Relaxed structures: Ge3Si3N8

Shear strain was applied to Ge3Si3N8 between [010] and [001]. The strain is the decrease of the right angle between them, in hundredths of a radian. Only the atoms relaxed in the strained cells.

Ge3Si3N8 (C2), +1.5% shear strain between [010] and [001], relaxed in LDA (Quantum ESPRESSO):
14
Lattice="-3.3222 -3.2831 3.3212 3.2733 -3.2336 3.3212 0.049 6.5336 0" pbc="T T T"
N -0.161 1.461 0.242
Si 0.038 2.427 1.652
N -1.356 3.414 1.829
N -1.864 -0.151 1.886
Ge 1.622 -1.619 2.522
N 0.135 1.418 3.078
Si -0.876 0.009 3.32
Ge -2.388 3.246 3.32
N 0.112 -1.404 3.565
Ge 1.643 1.662 4.126
N -1.401 -3.422 4.814
N -1.868 0.147 4.755
Si -0.014 -2.41 4.988
N -0.192 -1.442 6.4

Ge3Si3N8 (C2), +3% shear strain between [010] and [001], relaxed in LDA (Quantum ESPRESSO):
14
Lattice="-3.3466 -3.3078 3.3212 3.2488 -3.2089 3.3212 0.098 6.5336 0" pbc="T T T"
N -0.146 1.462 0.241
Si 0.064 2.426 1.65
N -1.333 3.402 1.83
N -1.862 -0.161 1.886
Ge 1.611 -1.606 2.525
N 0.147 1.417 3.078
Si -0.876 0.01 3.319
Ge -2.363 3.217 3.319
N 0.101 -1.405 3.565
Ge 1.654 1.674 4.129
N -1.423 -3.434 4.814
N -1.871 0.137 4.754
Si -0.039 -2.41 4.986
N -0.208 -1.44 6.399

Ge3Si3N8 (C2), +4.5% shear strain between [010] and [001], relaxed in LDA (Quantum ESPRESSO):
14
Lattice="-3.371 -3.3325 3.3212 3.2244 -3.1842 3.3212 0.147 6.5336 0" pbc="T T T"
N -0.131 1.462 0.242
N 1.497 3.459 1.432
Si 0.09 2.426 1.649
N -1.31 3.39 1.831
N -1.86 -0.173 1.886
Ge 1.6 -1.594 2.528
N 0.159 1.415 3.077
Si -0.876 0.01 3.317
Ge -2.338 3.187 3.317
N 0.09 -1.406 3.566
Ge 1.665 1.687 4.133
N -1.445 -3.447 4.814
Si -0.065 -2.409 4.985
N -0.224 -1.439 6.398
